Orthorhombic Fe3Mn5Pt8 from first principles

This crystal was modelled from Fe3Co5Pt8 (Amm2; itself made from CoPt by substitution) by replacing Co by Mn.

The DFT code relaxed the cell in PBEsol, with the DFT code's soft PAW datasets, plane waves to 420 eV, Gaussian smearing of 0.1 eV. That geometry also served for r2SCAN. A copy was also relaxed with the machine-learned potential PET-OMat-S.

Computing times, on virtual CPUs of a shared Intel Xeon (Granite Rapids) server
Method | k-points | One run
PBEsol | 11×6×6 | 3.6 min on 16 CPUs
r2SCAN | 11×6×6 | 3.5 min on 16 CPUs
PET-OMat-S | n/a | under 1 s on 1 CPU
One run is the wall time to compute the 16-atom cell from scratch, at fixed geometry with those k-points, plus any analysis of its bands, orbitals and charges, which differs between methods.

The formation energy's elemental references include antiferromagnetic fcc Mn. Bulk Fe3Mn5Pt8 was computed with parallel spins. At its relaxed geometry under PBEsol, the lower of two antiparallel starts ends about 40 meV per magnetic atom lower, so the moment, gap and stability given are not the ground state's.

The crystal is orthorhombic (Amm2). Its primitive cell in POSCAR format:
Fe3Mn5Pt8
1.0
-2.769 0 0
0 5.5536 0
0 -2.7768 -14.5258
Fe Mn Pt
3 5 8
Direct
0 0.7495 0.499
0 0.1255 0.2511
0 0.2498 0.4997
0 0.0002 0.0004
0 0.5006 0.0012
0 0.6256 0.2512
0 0.8744 0.7488
0 0.3743 0.7486
0.5 0.8147 0.1265
0.5 0.3118 0.1265
0.5 0.4365 0.3763
0.5 0.5612 0.6222
0.5 0.6874 0.875
0.5 0.9398 0.3763
0.5 0.061 0.6222
0.5 0.1876 0.875

Property | Method and value
Formation energy (eV/atom) | PBEsol gives −0.200, PET-OMat-S gives −0.307
Spin moment per atom (μB) | PBEsol gives 1.89, r2SCAN gives 2.04
Volume per atom (Å³) | PBEsol gives 13.96, PET-OMat-S gives 14.57
Bulk modulus (GPa) | PET-OMat-S gives 169

It has no band gap in PBEsol, and the states at the Fermi level are mainly Mn d, Fe d and Pt d.

At 0 K, PET-OMat-S finds no imaginary vibration in a supercell of 32 atoms.